LaHI2 (R3m)

LaHI2 was derived from LaHCl2 (R3m) by replacing Cl by I.

Method
The geometry is from HSE06+D3 (VASP, 520 eV cutoff) under symmetry constraints. Single-point runs followed with RPA@r2SCAN (VASP). Values from r2SCAN+D3(BJ) (our DFT code) follow a separate relaxation.

Computing times, on virtual CPUs of a shared AMD EPYC server
Method | k-points | One run
HSE06+D3 (VASP) | 4×4×4 | not given
r2SCAN+D3(BJ) (our DFT code) | 9×9×9 | 60 s on 1 CPU
SCAN (VASP) | 9×9×9 | not given
TASK (GPAW) | 9×9×9 | not given
M08-SO (VASP) | 5×5×5 | not given
RPA@r2SCAN (VASP) | n/a | not given
HSE06+BSE (VASP) | 7×7×7 | not given
One run is the wall time to compute the 4-atom cell from scratch, at fixed geometry with those k-points, plus any analysis of its bands, orbitals and charges, which differs between methods. Semilocal runs correct the energies, forces and stresses of HSE06+D3 (VASP) for a coarse k-mesh, and a single run's time leaves them out. The time of a method with +BSE in its name includes its semilocal bands and screening, but not the run whose gap it borrows. The RPA's time for a cell covers about twenty starts of its program, on the primitive cell and several k-meshes, which count as one run.

Spin-orbit coupling is left out of the properties listed below, though the crystal holds I. The formation energy's elemental references include the I2 molecule. The RPA's numerical error is about 5 meV per atom in a crystal with a clear gap and 15 in one without, or at times three times that, so it doesn't resolve smaller differences. HSE06+D3 (VASP): In tests on layered crystals, this functional mostly had a layer's own lattice within 1%, but put the layers 2 to 3% too far apart. The HSE06+D3 k-mesh is coarse, which can put its gap about 0.05 eV off.

Structure
data_LaHI2
_symmetry_space_group_name_H-M 'R3m'
_symmetry_Int_Tables_number 160
_cell_length_a 4.211
_cell_length_b 4.211
_cell_length_c 23.86
_cell_angle_alpha 90
_cell_angle_beta 90
_cell_angle_gamma 120
loop_
_atom_site_label
_atom_site_fract_x
_atom_site_fract_y
_atom_site_fract_z
H1 0 0 0.6667
I1 0 0 0.4241
I2 0 0 0.2426
La1 0 0 0

Properties
Property | Method and value
Band gap (eV) | HSE06+D3 gives 4.09, r2SCAN+D3(BJ) gives 3.37
Formation energy (eV/atom) | r2SCAN+D3(BJ) gives −1.709, RPA@r2SCAN gives −1.576
Volume per atom (Å³) | HSE06+D3 gives 30.53, r2SCAN+D3(BJ) gives 30.13
Harmonic-mean electron mass (m_e) | r2SCAN+D3(BJ) gives 1.389

In HSE06+D3 the gap is nearly direct. M08-SO typically makes a semiconductor's gap 1.7 eV too wide. The hybrid M08-SO in the program VASP disagrees on the band gap, giving 6.24 eV. TASK in the program GPAW disagrees on the harmonic-mean electron mass, giving 1.925 m_e.

Stability
At 0 K, HSE06+D3 finds no imaginary vibration at the zone centre.